Crystal record: Mn2HgF6 (P42/mnm)

The starting structure is that of LiV2F6 (P42/mnm), with V replaced by Mn, and Li replaced by Hg.

VASP relaxed the atoms and the lattice in PBE+U, with PBE PAW potentials (F, Mn_pv, Hg), a 520 eV cutoff, Gaussian smearing of 0.05 eV, U = 3.9 eV on Mn d and 5×5×2 k-points along the computed cell's own vectors. r2SCAN was run once at that geometry, with no U, from the same starting spins. The spins are collinear and spin–orbit coupling is left out, so no moment has an orbital part. An atom's moment is the part within a sphere round it, so the atoms' moments needn't add up to the cell's. In a test, such moments on V to Ni lay typically 0.2 to 0.4 μB from measured ordered moments. In a test, a search of spin orders like the one below ended with antiparallel spins for three in four known antiferromagnets, and with parallel ones for seven in eight ferromagnets.

Computing times, on virtual CPUs of a shared Intel Xeon server
Method | k-points | Work | Runs | Total CPU time
PBE+U (VASP) | 5×5×2 | 1 cell of 18 atoms, relaxed | 6 | 68 min
r2SCAN (VASP) | 5×5×2 | 1 cell of 18 atoms, fixed geometry | 1 | 32 min
A total includes any relaxation, mostly from another method's geometry, and further runs for band edges, spin states, other properties or references, whose cells and meshes can differ.

The PBE+U formation energy is against the pure elements, each relaxed by the same method but with no U on Mn. It includes the fitted corrections of Wang et al. (2021) that the Materials Project uses: −0.462 eV for each F and −1.668 eV for each Mn. In a test on known compounds, such values lay typically 0.05 eV per atom from measured enthalpies, and over 0.18 in one case of ten. It doesn't show whether the crystal is stable against other compounds.

The crystal is tetragonal (P42/mnm). Its 18-atom cell in JSON:
{"lattice_angstrom": [[5.0903, 0.0, 0.0], [0.0, 5.0903, 0.0], [0.0, 0.0, 10.3869]], "species": ["F", "F", "F", "F", "F", "F", "F", "F", "F", "F", "F", "F", "Mn", "Mn", "Mn", "Mn", "Hg", "Hg"], "fractional": [[0.703, 0.703, 0.6796], [0.297, 0.297, 0.6796], [0.3199, 0.3199, 0.0], [0.1801, 0.8199, 0.5], [0.8199, 0.1801, 0.5], [0.6801, 0.6801, 0.0], [0.297, 0.297, 0.3204], [0.203, 0.797, 0.8204], [0.797, 0.203, 0.8204], [0.797, 0.203, 0.1796], [0.203, 0.797, 0.1796], [0.703, 0.703, 0.3204], [0.0, 0.0, 0.6679], [0.5, 0.5, 0.1679], [0.5, 0.5, 0.8321], [0.0, 0.0, 0.3321], [0.5, 0.5, 0.5], [0.0, 0.0, 0.0]]}

Spin moments in μB, in the same order of atoms:
PBE+U: 0.00 0.00 0.00 0.00 0.00 0.00 0.00 0.00 0.00 0.00 0.00 0.00 4.67 4.67 −4.67 −4.67 0.00 0.00
r2SCAN: 0.00 0.00 0.00 0.00 0.00 0.00 0.00 0.00 0.00 0.00 0.00 0.00 4.61 4.61 −4.61 −4.61 0.00 0.00

Property | Method and value
Net spin moment of the 18-atom cell | PBE+U gives 0.00 μB, r2SCAN gives 0.00 μB
Formation energy | PBE+U gives −2.543 eV/atom
Volume | PBE+U gives 14.95 Å³ per atom

In PBE+U the state given has antiparallel spins that cancel, and a gap at the computed k-points. Its spins started with sizes of 5 μB on Mn. The crystal was first relaxed from a start with parallel spins, and two other patterns of signs were then tried at that geometry. The lower lay 12 meV per atom of Mn below the first state, so it was relaxed in its turn and is the one given. The first had parallel spins, with a net moment of 20.00 μB for this cell. An order that wasn't tried may lie lower. The relaxation kept the symmetry of the atoms and their starting spins. Any distortions of under 0.02 Å were then averaged out.